SnZrGe2 (P-4m2)

This crystal was built from SnSiGe2 (P-4m2; itself made from SiGe by substitution) by replacing Si by Zr.

Method
We optimised the atoms and lattice with plane-wave PBE in VASP, keeping the symmetry. We then ran r2SCAN+SOC (VASP) on the result. For comparison we relaxed it with the machine-learned potential MACE-MPA-0.

Computing times, on virtual CPUs of a shared server
Method | k-points | One run
PBE (VASP) | 8×8×6 | 95 s on 1 CPU
r2SCAN+SOC (VASP) | 8×8×6 | 5 min on 6 CPUs
MACE-MPA-0 | n/a | under 1 s on 1 CPU
One run is the wall time to compute the 4-atom cell from scratch, at fixed geometry with those k-points, plus any analysis of its bands, orbitals and charges, which differs between methods.

A machine-learned potential finds that this structure, once disturbed, distorts and gains at least 394 meV per atom. The density of states is a broadened average over interpolated bands, and can be 20% or more from the value at the Fermi level itself. The orbitals' densities at the program's own Fermi level add up to more than the PBE density of states. Two such values in three are over 10% too low, and some by half. The Fermi velocity is from interpolated bands, which at times puts it 10 to 20% too low.

Structure
data_SnZrGe2
_symmetry_space_group_name_H-M 'P-4m2'
_symmetry_Int_Tables_number 115
_cell_length_a 4.369
_cell_length_b 4.369
_cell_length_c 6.294
_cell_angle_alpha 90
_cell_angle_beta 90
_cell_angle_gamma 90
loop_
_atom_site_label
_atom_site_fract_x
_atom_site_fract_y
_atom_site_fract_z
Zr1 0 0 0
Ge1 0.5 0 0.2464
Sn1 0.5 0.5 0.5

Properties
Formation energy (eV/atom): PBE gives 0.239, MACE-MPA-0 gives 0.281
Volume per atom (Å³): PBE gives 30.04, MACE-MPA-0 gives 29.72
Density of states at E_F (states/eV per atom): PBE gives 0.22, r2SCAN+SOC gives 0.13
Highest phonon at Γ (cm⁻¹): PBE gives 224, MACE-MPA-0 gives 170
Mean Fermi velocity (10⁵ m/s): PBE gives 3.5

It has no band gap in PBE, and the states at the Fermi level are mainly Zr d and Ge p.

Stability
At 0 K, PBE finds a vibration that is very soft or unstable. In PBE it is unstable against its elements.